Relaxed structures from a DFT study of interstitial Fe in Ga2O3 (R-3c)

They can include metastable forms and reference structures, such as a clean host or a free molecule. Learned potentials proposed many of the starting structures, and made any amorphous part.

A periodic cell (FeGa76O114, charge +4, atomic moments summing to 1.9 μB), relaxed in r2SCAN:
191
Lattice="7.4783 10.0743 4.4812 12.4638 -1.4392 -4.4812 -4.9855 11.5135 -4.4812" pbc="T T T"
O 8.242 8.496 -7.835
O 5.747 10.248 -7.838
O 8.465 11.498 -7.839
Ga 7.488 10.066 -7.004
Ga 7.466 7.207 -6.437
Ga 4.95 11.436 -6.363
Ga 9.976 11.517 -6.426
O 11.434 5.746 -5.595
O 6.49 5.771 -5.605
O 9.208 7.022 -5.606
O 4.233 7.052 -5.594
O 1.736 8.759 -5.604
O 6.713 8.775 -5.606
O 11.693 8.759 -5.606
O 3.986 10.032 -5.591
O 8.975 10.081 -5.605
O 1.747 11.381 -5.621
O 6.707 11.426 -5.64
O 11.706 11.381 -5.613
O 9.211 13.091 -5.62
O 11.486 14.394 -5.602
O 9.261 15.705 -5.589
O 9.196 4.224 -5.539
O 4.253 13.016 -5.517
O 6.543 14.444 -5.514
Ga 7.375 4.337 -4.787
Ga 12.533 4.396 -4.784
Ga 0.006 8.647 -4.787
Ga 4.983 8.609 -4.758
Ga 9.962 8.654 -4.787
Ga 2.47 12.934 -4.75
Ga 12.451 12.953 -4.788
Ga 9.993 17.283 -4.759
Ga 7.504 12.938 -4.748
Fe 9.971 2.879 -4.483
Ga 12.565 1.417 -4.176
Ga 4.962 5.758 -4.176
Ga 9.94 5.857 -4.176
Ga -2.493 10.099 -4.203
Ga 2.486 10.061 -4.176
Ga 7.476 10.058 -4.181
Ga 12.442 10.064 -4.203
Ga 9.984 14.392 -4.174
Ga 12.474 18.688 -4.176
Ga 4.986 14.391 -3.952
O 8.508 0.012 -3.368
O 10.746 1.533 -3.425
O 8.417 2.881 -3.426
O 13.185 3.045 -3.367
O 10.751 4.223 -3.425
O 6.001 4.29 -3.357
O 3.235 5.618 -3.355
O 8.22 5.577 -3.368
O 13.179 5.611 -3.355
O 5.739 7.309 -3.356
O 10.738 7.339 -3.357
O 8.46 8.612 -3.381
O 13.451 8.649 -3.355
O -1.493 8.676 -3.372
O 0.756 9.949 -3.36
O 5.74 9.933 -3.371
O 10.718 9.935 -3.369
O 3.237 11.633 -3.357
O 8.232 11.632 -3.37
O 13.175 11.64 -3.372
O -1.74 11.655 -3.367
O 10.948 12.95 -3.36
O 0.973 12.958 -3.372
O -1.757 14.272 -3.381
O 8.248 14.254 -3.355
O 8.468 17.273 -3.371
O 13.459 17.262 -3.356
O 10.742 18.585 -3.356
O 0.747 7.328 -3.342
O 3.475 8.631 -3.349
O 5.978 12.933 -3.328
O 3.227 14.259 -3.329
O 13.223 14.254 -3.343
O 15.726 15.917 -3.322
O 5.752 15.981 -3.328
O 10.728 15.963 -3.349
Ga -2.458 7.273 -2.601
Ga 14.873 11.505 -2.602
Ga 4.971 2.875 -2.523
Ga 14.971 2.881 -2.529
Ga 2.492 7.204 -2.534
Ga 7.469 7.206 -2.529
Ga 12.468 7.212 -2.523
Ga -0.009 11.513 -2.545
Ga 4.976 11.478 -2.542
Ga 9.975 11.504 -2.547
Ga 7.512 15.837 -2.54
Ga 12.456 15.826 -2.536
Ga 2.469 15.855 -2.543
Ga 9.966 20.134 -2.531
Ga 9.971 2.879 -2.1
Ga 2.507 4.322 -1.953
Ga 14.954 8.622 -1.955
Ga 0.005 8.65 -1.953
Ga 12.449 12.951 -1.954
Ga 4.987 -0.009 -1.944
Ga 12.549 4.324 -1.881
Ga 7.428 4.386 -1.882
Ga 4.98 8.622 -1.935
Ga 9.964 8.639 -1.945
Ga 2.461 12.943 -1.94
Ga 7.501 12.926 -1.937
Ga -0.006 17.279 -1.932
Ga 4.997 17.303 -1.937
Ga 9.981 17.268 -1.935
O 6.543 2.868 -1.159
O 11.678 5.851 -1.161
O 4.221 12.801 -1.153
O 6.745 14.523 -1.151
O 3.992 15.848 -1.153
O 4.244 1.577 -1.124
O 1.477 2.904 -1.124
O 4.243 4.19 -1.124
O -0.939 4.315 -1.058
O 1.752 5.885 -1.122
O 6.696 5.923 -1.109
O 16.702 5.897 -1.113
O 3.992 7.198 -1.111
O 8.985 7.187 -1.139
O 13.971 7.185 -1.124
O 1.717 8.494 -1.099
O 6.719 8.506 -1.121
O 11.708 8.489 -1.124
O 16.685 8.493 -1.124
O 4.221 10.197 -1.111
O 9.219 10.203 -1.132
O 14.241 10.221 -1.125
O 1.504 11.51 -1.109
O 6.5 11.495 -1.126
O 11.495 11.504 -1.126
O 16.669 11.609 -1.059
O 9.223 12.817 -1.11
O 14.236 12.785 -1.116
O 1.723 14.527 -1.127
O 11.727 14.51 -1.1
O 8.999 15.824 -1.109
O 6.736 17.148 -1.124
O 1.738 17.152 -1.111
O 4.231 18.849 -1.109
O 6.496 20.152 -1.132
O 9.146 4.201 -1.034
Ga 4.985 14.391 -0.528
Ga 2.516 1.436 -0.305
Ga 4.965 5.77 -0.275
Ga 9.971 5.785 -0.268
Ga 17.481 9.977 -0.304
Ga 2.48 10.069 -0.298
Ga 7.488 10.061 -0.306
Ga 12.45 10.057 -0.307
Ga 9.983 14.383 -0.298
Ga 2.495 18.725 -0.298
Ga 4.974 2.886 0.3
Ga 2.505 7.214 0.307
Ga 7.472 7.206 0.307
Ga 12.476 7.201 0.3
Ga 14.887 11.436 0.304
Ga 4.99 11.482 0.266
Ga 9.993 11.501 0.278
Ga 2.465 15.844 0.266
Ga 7.504 15.847 0.27
O 5.811 13.068 1.033
O 3.427 14.339 1.032
O 5.719 15.768 1.033
O 5.733 4.453 1.111
O 3.461 5.767 1.126
O 8.459 5.771 1.126
O 5.739 7.066 1.134
O 10.736 7.07 1.111
O 3.248 8.781 1.126
O 8.239 8.762 1.122
O 13.239 8.776 1.099
O 5.974 10.081 1.139
O 10.966 10.072 1.113
O 8.262 11.346 1.108
O 13.203 11.386 1.124
O 10.713 13.081 1.127
O 3.282 11.418 1.16
O 8.414 14.4 1.161
Ga 4.995 8.632 1.945
Ga 9.977 8.645 1.935
Ga 7.527 12.881 1.881
Ga 4.986 14.392 2.096
Ga 7.488 10.064 2.528
O 6.498 8.658 3.382
O 9.217 9.96 3.356
O 6.737 11.692 3.367

A periodic cell (FeGa76O114, charge +1, atomic moments summing to 2.9 μB), relaxed in r2SCAN:
191
Lattice="7.4783 10.0743 4.4812 12.4638 -1.4392 -4.4812 -4.9855 11.5135 -4.4812" pbc="T T T"
O 8.236 8.504 -7.84
O 5.743 10.189 -7.843
O 8.475 11.494 -7.841
Ga 7.483 10.07 -7.009
Ga 7.472 7.204 -6.43
Ga 4.987 11.482 -6.426
Ga 9.976 11.514 -6.425
O 9.169 4.474 -5.615
O 6.481 5.775 -5.602
O 11.477 5.76 -5.607
O 4.225 7.067 -5.602
O 9.213 7.081 -5.599
O 1.736 8.764 -5.602
O 6.719 8.769 -5.602
O 11.708 8.766 -5.603
O 4.002 10.066 -5.6
O 8.988 10.08 -5.598
O 1.738 11.383 -5.605
O 6.719 11.389 -5.599
O 11.709 11.383 -5.604
O 9.214 13.083 -5.603
O 11.485 14.393 -5.6
O 9.228 15.702 -5.6
O 4.244 13.048 -5.541
O 6.523 14.423 -5.535
Ga 7.414 4.339 -4.783
Ga 12.522 4.366 -4.778
Ga 0.001 8.642 -4.779
Ga 4.982 8.631 -4.773
Ga 9.974 8.654 -4.776
Ga 2.476 12.944 -4.764
Ga 7.494 12.94 -4.759
Ga 12.461 12.953 -4.779
Ga 9.977 17.271 -4.776
Fe 9.971 2.878 -4.484
Ga 12.529 1.417 -4.177
Ga 4.966 5.768 -4.186
Ga 9.961 5.814 -4.177
Ga -2.493 10.08 -4.189
Ga 2.49 10.07 -4.186
Ga 7.477 10.068 -4.184
Ga 12.46 10.074 -4.189
Ga 9.978 14.392 -4.185
Ga 12.462 18.689 -4.185
Ga 4.986 14.393 -4.037
O 8.465 -0.003 -3.355
O 8.192 2.973 -3.355
O 13.221 3.016 -3.354
O 5.95 4.324 -3.362
O 3.241 5.629 -3.362
O 8.228 5.616 -3.354
O 13.24 5.64 -3.358
O 0.755 7.327 -3.359
O 5.74 7.324 -3.36
O 10.735 7.346 -3.359
O -1.509 8.645 -3.363
O 3.474 8.635 -3.359
O 8.458 8.632 -3.362
O 13.447 8.639 -3.359
O 0.757 9.947 -3.363
O 5.741 9.94 -3.363
O 10.727 9.948 -3.361
O -1.732 11.642 -3.361
O 3.239 11.641 -3.359
O 8.236 11.638 -3.359
O 13.21 11.642 -3.363
O 0.977 12.953 -3.362
O 10.952 12.951 -3.364
O -1.738 14.262 -3.361
O 8.244 14.253 -3.355
O 13.222 14.261 -3.36
O 10.728 15.961 -3.36
O 15.715 15.958 -3.362
O 8.464 17.27 -3.364
O 13.447 17.264 -3.362
O 10.728 18.579 -3.36
O 10.772 1.284 -3.347
O 10.963 4.37 -3.347
O 5.973 12.938 -3.339
O 3.234 14.263 -3.341
O 5.752 15.974 -3.338
Ga 4.976 2.878 -2.53
Ga 14.966 2.879 -2.53
Ga -2.494 7.23 -2.536
Ga 2.494 7.202 -2.535
Ga 7.474 7.199 -2.532
Ga 12.467 7.205 -2.529
Ga -0.001 11.51 -2.536
Ga 4.977 11.491 -2.541
Ga 9.976 11.514 -2.536
Ga 14.927 11.497 -2.536
Ga 2.477 15.849 -2.543
Ga 7.504 15.832 -2.538
Ga 12.459 15.828 -2.535
Ga 9.968 20.141 -2.533
Ga 9.976 2.882 -2.218
Ga 0.004 8.644 -1.951
Ga 12.455 12.952 -1.952
Ga 4.984 -0.005 -1.944
Ga 2.501 4.321 -1.948
Ga 7.451 4.329 -1.946
Ga 12.494 4.334 -1.943
Ga 4.988 8.63 -1.945
Ga 9.965 8.638 -1.944
Ga 14.953 8.629 -1.949
Ga 2.471 12.949 -1.944
Ga 7.492 12.933 -1.939
Ga -0.004 17.271 -1.946
Ga 4.996 17.292 -1.942
Ga 9.975 17.273 -1.947
O 4.237 1.568 -1.118
O 1.527 2.871 -1.119
O 6.504 2.875 -1.121
O -0.713 4.221 -1.125
O 4.233 4.186 -1.121
O 9.177 4.194 -1.056
O 1.765 5.893 -1.119
O 6.716 5.891 -1.12
O 11.705 5.88 -1.118
O 16.695 5.883 -1.12
O 4.01 7.199 -1.12
O 8.989 7.193 -1.124
O 13.974 7.193 -1.12
O 1.736 8.506 -1.118
O 6.723 8.505 -1.12
O 11.7 8.496 -1.118
O 16.686 8.484 -1.122
O 4.226 10.2 -1.121
O 9.215 10.205 -1.121
O 14.178 10.191 -1.122
O 1.51 11.512 -1.118
O 6.494 11.502 -1.124
O 11.482 11.513 -1.122
O 16.456 11.459 -1.132
O 4.222 12.81 -1.144
O 9.219 12.821 -1.117
O 14.2 12.815 -1.127
O 1.73 14.53 -1.127
O 6.738 14.521 -1.141
O 11.708 14.52 -1.12
O 3.998 15.846 -1.144
O 8.996 15.831 -1.12
O 1.736 17.146 -1.123
O 6.734 17.144 -1.124
O 4.229 18.844 -1.119
O 6.495 20.15 -1.122
Ga 4.985 14.393 -0.444
Ga 2.511 1.425 -0.296
Ga 4.983 5.759 -0.294
Ga 9.975 5.777 -0.28
Ga 17.459 10.014 -0.303
Ga 2.488 10.074 -0.295
Ga 7.481 10.07 -0.297
Ga 12.437 10.062 -0.296
Ga 9.975 14.389 -0.294
Ga 2.494 18.717 -0.296
Ga 4.98 2.881 0.297
Ga 2.517 7.207 0.298
Ga 7.475 7.198 0.294
Ga 12.47 7.196 0.298
Ga 4.983 11.495 0.278
Ga 9.973 11.513 0.294
Ga 14.896 11.464 0.298
Ga 2.477 15.847 0.278
Ga 7.497 15.841 0.282
O 5.737 4.45 1.117
O 3.475 5.757 1.122
O 8.463 5.767 1.123
O 5.741 7.066 1.12
O 10.73 7.071 1.12
O 3.256 8.774 1.12
O 8.233 8.765 1.119
O 13.22 8.765 1.119
O 5.967 10.078 1.122
O 10.945 10.072 1.121
O 3.253 11.39 1.119
O 8.239 11.379 1.119
O 13.19 11.378 1.121
O 5.78 13.077 1.055
O 10.722 13.084 1.123
O 3.448 14.362 1.053
O 8.452 14.395 1.122
O 5.728 15.737 1.06
Ga 4.992 8.633 1.945
Ga 9.966 8.64 1.944
Ga 7.505 12.94 1.947
Ga 4.981 14.389 2.215
Ga 7.481 10.072 2.529
O 6.499 8.639 3.362
O 9.214 9.945 3.359
O 6.727 11.653 3.355

A periodic cell (FeGa76O114, charge +3, atomic moments summing to 1 μB), relaxed in r2SCAN:
191
Lattice="7.4783 10.0743 4.4812 12.4638 -1.4392 -4.4812 -4.9855 11.5135 -4.4812" pbc="T T T"
O 8.241 8.498 -7.836
O 5.748 10.238 -7.843
O 8.465 11.5 -7.838
Ga 7.486 10.067 -7.005
Ga 7.469 7.204 -6.434
Ga 4.959 11.455 -6.387
Ga 9.975 11.516 -6.425
O 9.202 4.283 -5.552
O 6.491 5.768 -5.604
O 11.449 5.752 -5.601
O 9.209 7.03 -5.6
O 4.233 7.057 -5.597
O 1.737 8.761 -5.604
O 6.714 8.773 -5.605
O 11.697 8.762 -5.605
O 3.992 10.045 -5.594
O 8.98 10.078 -5.603
O 1.743 11.382 -5.615
O 6.71 11.416 -5.631
O 11.707 11.383 -5.61
O 9.212 13.088 -5.614
O 11.484 14.395 -5.602
O 9.245 15.705 -5.593
O 4.251 13.027 -5.521
O 6.536 14.437 -5.516
Ga 7.398 4.332 -4.787
Ga 12.515 4.376 -4.781
Ga 0.004 8.647 -4.785
Ga 4.982 8.617 -4.763
Ga 9.966 8.647 -4.783
Ga 2.472 12.939 -4.755
Ga 7.5 12.938 -4.751
Ga 12.455 12.954 -4.785
Ga 9.988 17.279 -4.765
Fe 9.97 2.877 -4.48
Ga 12.542 1.42 -4.173
Ga 4.968 5.758 -4.18
Ga 9.945 5.829 -4.172
Ga -2.492 10.095 -4.2
Ga 2.486 10.065 -4.18
Ga 7.477 10.06 -4.183
Ga 12.448 10.069 -4.199
Ga 9.981 14.393 -4.178
Ga 12.472 18.695 -4.181
Ga 4.986 14.391 -3.979
O 8.494 0.004 -3.361
O 10.739 1.472 -3.408
O 8.373 2.916 -3.41
O 13.197 3.034 -3.36
O 5.993 4.295 -3.361
O 10.808 4.25 -3.405
O 3.238 5.621 -3.357
O 8.218 5.592 -3.36
O 13.188 5.616 -3.359
O 5.738 7.313 -3.358
O 10.734 7.336 -3.358
O 3.473 8.633 -3.353
O 8.46 8.617 -3.376
O 13.449 8.646 -3.356
O -1.5 8.666 -3.37
O 0.754 9.949 -3.361
O 5.741 9.934 -3.369
O 10.721 9.937 -3.366
O 3.237 11.635 -3.357
O 8.234 11.632 -3.367
O 13.19 11.641 -3.37
O -1.74 11.653 -3.365
O 0.972 12.958 -3.37
O 10.95 12.951 -3.361
O -1.753 14.27 -3.375
O 8.247 14.254 -3.354
O 10.729 15.963 -3.353
O 8.467 17.274 -3.37
O 13.456 17.265 -3.358
O 10.74 18.584 -3.359
O 0.749 7.329 -3.349
O 5.978 12.934 -3.33
O 3.228 14.26 -3.332
O 13.222 14.257 -3.349
O 15.725 15.929 -3.331
O 5.751 15.979 -3.329
Ga -2.465 7.254 -2.574
Ga 14.894 11.507 -2.573
Ga 4.974 2.876 -2.526
Ga 14.967 2.882 -2.53
Ga 2.491 7.203 -2.535
Ga 7.47 7.204 -2.53
Ga 12.466 7.21 -2.526
Ga -0.008 11.514 -2.542
Ga 4.976 11.482 -2.542
Ga 9.976 11.505 -2.545
Ga 7.51 15.837 -2.54
Ga 12.458 15.828 -2.537
Ga 2.47 15.854 -2.544
Ga 9.967 20.137 -2.533
Ga 9.974 2.882 -2.136
Ga 2.503 4.323 -1.951
Ga 0.003 8.647 -1.952
Ga 14.955 8.625 -1.953
Ga 12.452 12.951 -1.953
Ga 4.987 -0.005 -1.945
Ga 12.524 4.323 -1.907
Ga 7.442 4.371 -1.905
Ga 4.98 8.623 -1.939
Ga 9.965 8.638 -1.945
Ga 2.463 12.945 -1.941
Ga 7.498 12.929 -1.937
Ga -0.006 17.278 -1.936
Ga 4.996 17.301 -1.938
Ga 9.981 17.27 -1.94
O 6.532 2.872 -1.151
O 4.221 12.804 -1.152
O 3.993 15.849 -1.151
O 4.239 1.576 -1.123
O 1.485 2.902 -1.119
O 4.24 4.19 -1.125
O -0.896 4.278 -1.07
O 1.747 5.886 -1.122
O 6.702 5.912 -1.111
O 11.686 5.861 -1.15
O 16.7 5.895 -1.116
O 3.993 7.196 -1.115
O 8.986 7.19 -1.133
O 13.971 7.187 -1.124
O 1.721 8.497 -1.106
O 6.719 8.505 -1.122
O 11.708 8.493 -1.123
O 16.687 8.494 -1.124
O 4.221 10.197 -1.114
O 9.218 10.204 -1.13
O 14.231 10.215 -1.121
O 1.504 11.51 -1.113
O 6.498 11.497 -1.126
O 11.492 11.506 -1.125
O 16.611 11.579 -1.075
O 9.223 12.819 -1.113
O 14.221 12.795 -1.121
O 1.724 14.529 -1.128
O 6.743 14.523 -1.149
O 11.723 14.514 -1.106
O 9 15.827 -1.112
O 6.735 17.149 -1.125
O 1.736 17.152 -1.113
O 4.23 18.85 -1.112
O 6.496 20.153 -1.129
O 9.157 4.199 -1.036
Ga 4.985 14.392 -0.5
Ga 2.509 1.438 -0.302
Ga 4.97 5.767 -0.281
Ga 9.972 5.783 -0.271
Ga 17.475 10 -0.307
Ga 2.481 10.07 -0.296
Ga 7.485 10.065 -0.303
Ga 12.453 10.061 -0.303
Ga 9.981 14.386 -0.296
Ga 2.495 18.723 -0.296
Ga 4.974 2.886 0.297
Ga 2.5 7.209 0.303
Ga 7.473 7.205 0.303
Ga 12.474 7.201 0.298
Ga 4.986 11.488 0.27
Ga 9.987 11.506 0.282
Ga 14.903 11.453 0.304
Ga 2.47 15.845 0.269
Ga 7.5 15.845 0.274
O 5.799 13.073 1.037
O 3.434 14.347 1.036
O 5.721 15.756 1.04
O 5.732 4.453 1.112
O 3.464 5.766 1.124
O 8.459 5.772 1.126
O 5.739 7.067 1.129
O 10.735 7.073 1.113
O 3.248 8.777 1.123
O 8.238 8.765 1.12
O 13.234 8.774 1.105
O 5.971 10.08 1.132
O 10.962 10.075 1.115
O 3.271 11.41 1.15
O 8.254 11.36 1.11
O 13.206 11.386 1.122
O 10.716 13.083 1.125
O 8.425 14.399 1.152
Ga 4.993 8.634 1.944
Ga 9.975 8.646 1.937
Ga 7.515 12.902 1.906
Ga 4.981 14.39 2.139
Ga 7.486 10.068 2.528
O 6.499 8.654 3.375
O 9.217 9.959 3.356
O 6.737 11.678 3.36

A periodic cell (FeGa76O114, charge +5, atomic moments summing to 2.9 μB), relaxed in r2SCAN:
191
Lattice="7.4783 10.0743 4.4812 12.4638 -1.4392 -4.4812 -4.9855 11.5135 -4.4812" pbc="T T T"
O 8.235 8.49 -7.816
O 5.739 10.201 -7.838
O 8.459 11.505 -7.845
Ga 7.473 10.079 -7.016
Ga 7.408 7.208 -6.477
Ga 4.989 11.498 -6.419
Ga 9.963 11.521 -6.436
O 9.171 4.489 -5.681
O 11.468 5.696 -5.682
O 9.276 7.081 -5.682
O 6.538 5.762 -5.581
O 4.248 7.066 -5.606
O 11.693 8.727 -5.582
O 1.746 8.766 -5.608
O 6.74 8.757 -5.579
O 4.009 10.08 -5.592
O 8.982 10.085 -5.596
O 1.739 11.38 -5.596
O 6.72 11.386 -5.601
O 11.696 11.363 -5.591
O 4.228 13.125 -5.604
O 9.205 13.096 -5.619
O 6.447 14.424 -5.64
O 11.486 14.379 -5.605
O 9.264 15.704 -5.585
Ga 7.4 4.278 -4.768
Ga 12.535 4.267 -4.766
Ga 4.985 8.642 -4.774
Ga 0.025 8.669 -4.81
Ga 9.979 8.718 -4.766
Ga 2.487 12.932 -4.754
Ga 7.486 12.944 -4.78
Ga 12.457 12.942 -4.785
Ga 9.993 17.277 -4.753
Fe 9.971 5.754 -4.708
Ga 12.464 1.41 -4.197
Ga 4.961 5.769 -4.196
Ga -2.506 10.127 -4.191
Ga 2.506 10.082 -4.181
Ga 7.477 10.086 -4.185
Ga 12.489 10.086 -4.196
Ga 9.979 14.384 -4.179
Ga 12.453 18.719 -4.182
Ga 5.008 14.324 -4.144
O 10.738 4.413 -3.508
O 8.427 5.761 -3.508
O 10.749 7.089 -3.507
O 10.736 1.299 -3.369
O 8.218 3.063 -3.351
O 3.242 5.631 -3.364
O 13.179 5.583 -3.351
O 5.73 7.322 -3.368
O 3.475 8.641 -3.356
O 8.517 8.618 -3.35
O 13.448 8.644 -3.369
O -1.501 8.673 -3.382
O 0.754 9.962 -3.367
O 8.251 11.636 -3.362
O 13.228 11.645 -3.365
O -1.737 11.653 -3.352
O 3.262 11.657 -3.361
O 5.99 12.921 -3.367
O 10.959 12.947 -3.369
O 0.989 12.966 -3.351
O -1.744 14.261 -3.368
O 3.262 14.301 -3.388
O 8.224 14.26 -3.388
O 13.214 14.256 -3.352
O 15.675 15.949 -3.381
O 10.714 15.962 -3.351
O 8.42 17.262 -3.388
O 13.433 17.262 -3.365
O 10.711 18.585 -3.361
O 8.468 0.021 -3.345
O 13.169 3.018 -3.337
O 6.002 4.355 -3.338
O 0.745 7.334 -3.336
O 5.759 9.925 -3.344
O 10.744 9.892 -3.338
O 5.72 15.9 -3.28
Ga -2.491 7.193 -2.926
Ga 9.945 2.79 -2.559
Ga 12.549 7.213 -2.56
Ga 7.418 7.259 -2.56
Ga 4.959 2.867 -2.538
Ga 14.979 2.862 -2.538
Ga 2.503 7.2 -2.537
Ga -0.002 11.541 -2.544
Ga 4.996 11.495 -2.525
Ga 9.977 11.541 -2.539
Ga 14.955 11.501 -2.536
Ga 2.465 15.818 -2.513
Ga 7.505 15.814 -2.515
Ga 12.444 15.818 -2.543
Ga 9.982 20.165 -2.524
Ga 9.97 5.753 -2.302
Ga 2.504 4.32 -1.955
Ga 0.047 8.693 -2
Ga 12.462 12.941 -1.957
Ga 17.476 12.882 -1.997
Ga 4.99 0.018 -1.941
Ga 7.376 4.25 -1.88
Ga 12.574 4.262 -1.879
Ga 4.975 8.64 -1.937
Ga 14.965 8.641 -1.94
Ga 9.963 8.755 -1.879
Ga 2.491 12.934 -1.941
Ga 7.493 12.938 -1.94
Ga -0.016 17.266 -1.939
Ga 9.988 17.277 -1.941
Ga 4.985 17.267 -1.764
O 9.194 4.362 -1.191
O 11.564 5.777 -1.191
O 6.777 5.913 -1.158
O 9.154 7.123 -1.191
O 11.704 8.443 -1.16
O 4.217 1.574 -1.123
O 6.475 2.836 -1.104
O 1.5 2.9 -1.11
O -0.78 4.217 -1.1
O 4.246 4.191 -1.137
O 1.752 5.888 -1.115
O 16.696 5.891 -1.115
O 4.009 7.197 -1.12
O 13.937 7.169 -1.123
O 1.722 8.494 -1.1
O 6.764 8.484 -1.122
O 16.685 8.505 -1.112
O 4.234 10.197 -1.111
O 9.19 10.244 -1.104
O 14.2 10.197 -1.121
O 1.504 11.497 -1.126
O 6.495 11.512 -1.115
O 11.479 11.496 -1.138
O 16.467 11.529 -1.099
O 4.227 12.814 -1.128
O 9.227 12.831 -1.124
O 14.195 12.806 -1.116
O 1.741 14.511 -1.123
O 6.742 14.515 -1.122
O 11.733 14.52 -1.111
O 4.002 15.819 -1.075
O 9 15.839 -1.123
O 1.724 17.129 -1.12
O 6.734 17.142 -1.076
O 4.223 18.847 -1.076
O 6.495 20.167 -1.122
Ga 2.487 1.453 -0.302
Ga 4.975 5.756 -0.298
Ga 2.501 10.069 -0.294
Ga 7.465 10.088 -0.272
Ga 12.469 10.081 -0.3
Ga 17.444 10.067 -0.293
Ga 5.005 14.351 -0.328
Ga 9.986 14.389 -0.302
Ga 2.452 18.716 -0.327
Ga 9.972 5.755 0.117
Ga 4.975 2.878 0.302
Ga 2.505 7.19 0.295
Ga 7.41 7.209 0.338
Ga 12.51 7.246 0.336
Ga 4.985 11.499 0.299
Ga 9.977 11.521 0.3
Ga 14.947 11.502 0.296
Ga 2.457 15.79 0.291
Ga 7.533 15.819 0.289
O 5.746 4.459 1.093
O 3.461 5.747 1.119
O 5.704 7.063 1.115
O 8.262 8.733 1.093
O 3.224 8.759 1.136
O 13.236 8.798 1.113
O 5.972 10.057 1.12
O 10.961 10.064 1.092
O 3.253 11.379 1.124
O 8.243 11.369 1.13
O 13.218 11.398 1.119
O 5.757 13.075 1.115
O 10.73 13.089 1.113
O 3.488 14.396 1.146
O 8.468 14.387 1.13
O 5.773 15.671 1.1
O 8.42 5.804 1.202
O 10.79 7.076 1.2
Ga 7.502 12.938 1.938
Ga 4.965 8.638 1.957
Ga 9.974 8.665 1.967
Ga 7.467 10.083 2.539
O 6.493 8.642 3.354
O 9.206 9.947 3.359
O 6.714 11.656 3.356

A periodic cell (FeGa32O48, charge +3, atomic moments summing to 1 μB), relaxed in r2SCAN:
81
Lattice="-4.9855 -8.6352 0 -9.971 0 0 -4.9855 -2.8784 -8.9624" pbc="T T T"
Ga -14.962 -5.749 -8.874
Ga -14.955 -8.651 -8.705
Ga -9.978 -8.628 -8.687
Ga -12.453 -4.289 -8.701
Ga -7.515 -4.308 -8.705
O -13.952 -10.074 -7.94
O -8.998 -10.08 -7.9
O -11.724 -8.751 -7.899
O -16.697 -8.721 -7.924
O -9.214 -7.049 -7.898
O -11.52 -5.764 -7.922
O -9.247 -4.46 -7.936
O -6.704 -2.764 -7.922
O -11.727 -2.709 -7.941
O -14.234 -7.116 -7.784
O -6.541 -5.698 -7.787
O -14.144 -4.434 -7.786
Ga -9.983 -2.867 -7.24
Ga -12.454 -7.196 -7.034
Ga -7.5 -7.2 -7.035
Ga -4.995 -2.856 -7.034
Ga -17.476 -10.069 -6.503
Ga -12.456 -10.053 -6.505
Ga -9.969 -5.765 -6.5
Ga -14.966 -5.752 -6.261
O -15.681 -10.171 -5.759
O -10.789 -4.157 -5.768
O -8.46 -2.924 -5.765
O -10.749 -10.206 -5.646
O -13.217 -8.529 -5.619
O -8.23 -8.512 -5.647
O -15.964 -7.202 -5.598
O -10.956 -7.174 -5.645
O -13.211 -5.894 -5.599
O -8.264 -5.874 -5.619
O -5.751 -4.162 -5.598
O -13.435 -2.853 -5.617
Ga -9.977 -8.63 -4.852
Ga -14.954 -8.637 -4.828
Ga -12.473 -4.304 -4.828
Ga -7.494 -4.315 -4.822
Fe -9.969 -2.879 -4.665
Ga -12.463 -7.177 -4.224
Ga -7.478 -7.205 -4.224
Ga -5.011 -2.872 -4.224
O -9.134 -4.256 -3.463
O -11.593 -2.913 -3.467
O -9.207 -1.449 -3.467
O -6.47 -8.655 -3.385
O -11.473 -8.593 -3.411
O -9.198 -7.354 -3.409
O -14.207 -7.346 -3.397
O -11.716 -5.575 -3.384
O -6.754 -5.609 -3.395
O -3.989 -4.297 -3.397
O -6.767 -3.018 -3.379
O -4.281 -1.305 -3.409
Ga -9.975 -5.833 -2.629
Ga -4.993 -5.752 -2.589
Ga -7.421 -1.389 -2.625
Ga -2.575 -1.397 -2.629
Ga -9.974 -2.874 -2.347
Ga -9.981 -8.628 -1.989
Ga -14.972 -8.54 -1.96
Ga -12.544 -4.365 -1.958
Ga -7.401 -4.349 -1.958
O -13.234 -8.804 -1.201
O -8.217 -8.779 -1.178
O -10.733 -7.029 -1.179
O -5.772 -7.03 -1.166
O -13.471 -5.786 -1.165
O -8.501 -5.723 -1.201
O -5.707 -4.441 -1.166
O -10.733 -4.28 -1.2
O -8.383 -2.828 -1.196
O -3.215 -2.728 -1.201
O -10.818 -1.517 -1.2
O -6.004 -1.447 -1.176
Ga -12.478 -7.198 -0.357
Ga -7.49 -7.181 -0.356
Ga -4.981 -2.873 -0.358
